Relaxed structures: HfSn2Te6

A uniaxial stress strained HfSn2Te6 along [001]. Positive strain is tensile. Indices refer to the conventional cell of the ordered crystal (C2/m). The atoms and the rest of the lattice relaxed, so that the only stress is the imposed one.

HfSn2Te6 (C2/m), relaxed in r2SCAN+D3(BJ) (VASP):
{"group": "C2/m", "cell": {"a": 15.124, "b": 3.993, "c": 9.908, "beta": 103.73}, "sites": [["Hf", "2b", 0, 0.5, 0], ["Sn", "4i", 0.1689, 0, 0.3335], ["Te", "4i", 0.0211, 0.5, 0.2977], ["Te", "4i", 0.1397, 0, 0.0203], ["Te", "4i", 0.1873, 0, 0.6407]]}

HfSn2Te6 (C2/m), relaxed in rev-vdW-DF2 (VASP):
{"group": "C2/m", "cell": {"a": 14.396, "b": 4.036, "c": 9.794, "beta": 98.94}, "sites": [["Hf", "2b", 0, 0.5, 0], ["Sn", "4i", 0.163, 0, 0.3436], ["Te", "4i", 0.0039, 0.5, 0.2999], ["Te", "4i", 0.1433, 0, 0.0214], ["Te", "4i", 0.1822, 0, 0.6563]]}

HfSn2Te6 (C2/m), -0.5% uniaxial strain along [001], relaxed in r2SCAN+D3(BJ) (VASP):
{"group": "C2/m", "cell": {"a": 15.143, "b": 3.993, "c": 9.865, "beta": 103.52}, "sites": [["Hf", "2b", 0, 0.5, 0], ["Sn", "4i", 0.169, 0, 0.3334], ["Te", "4i", 0.0214, 0.5, 0.2987], ["Te", "4i", 0.1394, 0, 0.0193], ["Te", "4i", 0.1875, 0, 0.6417]]}

HfSn2Te6 (C2/m), -0.5% uniaxial strain along [001], relaxed in rev-vdW-DF2 (VASP):
{"group": "C2/m", "cell": {"a": 14.45, "b": 4.032, "c": 9.746, "beta": 98.78}, "sites": [["Hf", "2b", 0, 0.5, 0], ["Sn", "4i", 0.1632, 0, 0.3432], ["Te", "4i", 0.0045, 0.5, 0.3006], ["Te", "4i", 0.1429, 0, 0.0201], ["Te", "4i", 0.1826, 0, 0.6569]]}

HfSn2Te6 (C2/m), -1% uniaxial strain along [001], relaxed in r2SCAN+D3(BJ) (VASP):
{"group": "C2/m", "cell": {"a": 15.168, "b": 3.994, "c": 9.814, "beta": 103.29}, "sites": [["Hf", "2b", 0, 0.5, 0], ["Sn", "4i", 0.169, 0, 0.3334], ["Te", "4i", 0.0217, 0.5, 0.3], ["Te", "4i", 0.139, 0, 0.0181], ["Te", "4i", 0.1879, 0, 0.643]]}

HfSn2Te6 (C2/m), -1% uniaxial strain along [001], relaxed in rev-vdW-DF2 (VASP):
{"group": "C2/m", "cell": {"a": 14.506, "b": 4.03, "c": 9.697, "beta": 98.59}, "sites": [["Hf", "2b", 0, 0.5, 0], ["Sn", "4i", 0.1638, 0, 0.3422], ["Te", "4i", 0.0055, 0.5, 0.3014], ["Te", "4i", 0.1425, 0, 0.0183], ["Te", "4i", 0.1827, 0, 0.657]]}

HfSn2Te6 (C2/m), -1.5% uniaxial strain along [001], relaxed in r2SCAN+D3(BJ) (VASP):
{"group": "C2/m", "cell": {"a": 15.19, "b": 3.995, "c": 9.763, "beta": 103.04}, "sites": [["Hf", "2b", 0, 0.5, 0], ["Sn", "4i", 0.1691, 0, 0.3333], ["Te", "4i", 0.0221, 0.5, 0.3011], ["Te", "4i", 0.1387, 0, 0.0169], ["Te", "4i", 0.1881, 0, 0.6441]]}

HfSn2Te6 (C2/m), -1.5% uniaxial strain along [001], relaxed in rev-vdW-DF2 (VASP):
{"group": "C2/m", "cell": {"a": 14.558, "b": 4.03, "c": 9.648, "beta": 98.39}, "sites": [["Hf", "2b", 0, 0.5, 0], ["Sn", "4i", 0.1642, 0, 0.3416], ["Te", "4i", 0.0064, 0.5, 0.3023], ["Te", "4i", 0.1422, 0, 0.0167], ["Te", "4i", 0.1828, 0, 0.6573]]}

HfSn2Te6 (C2/m), -1.5% uniaxial strain along [001], other dimensions held, relaxed in r2SCAN+D3(BJ) (VASP):
{"group": "C2/m", "cell": {"a": 15.122, "b": 3.993, "c": 9.767, "beta": 103.65}, "sites": [["Hf", "2b", 0, 0.5, 0], ["Sn", "4i", 0.169, 0, 0.3331], ["Te", "4i", 0.0214, 0.5, 0.3008], ["Te", "4i", 0.1394, 0, 0.0175], ["Te", "4i", 0.1875, 0, 0.6434]]}

HfSn2Te6 (C2/m), -1.5% uniaxial strain along [001], other dimensions held, relaxed in rev-vdW-DF2 (VASP):
{"group": "C2/m", "cell": {"a": 14.4, "b": 4.034, "c": 9.649, "beta": 98.84}, "sites": [["Hf", "2b", 0, 0.5, 0], ["Sn", "4i", 0.1631, 0, 0.3429], ["Te", "4i", 0.0044, 0.5, 0.3025], ["Te", "4i", 0.1432, 0, 0.0187], ["Te", "4i", 0.1829, 0, 0.6584]]}
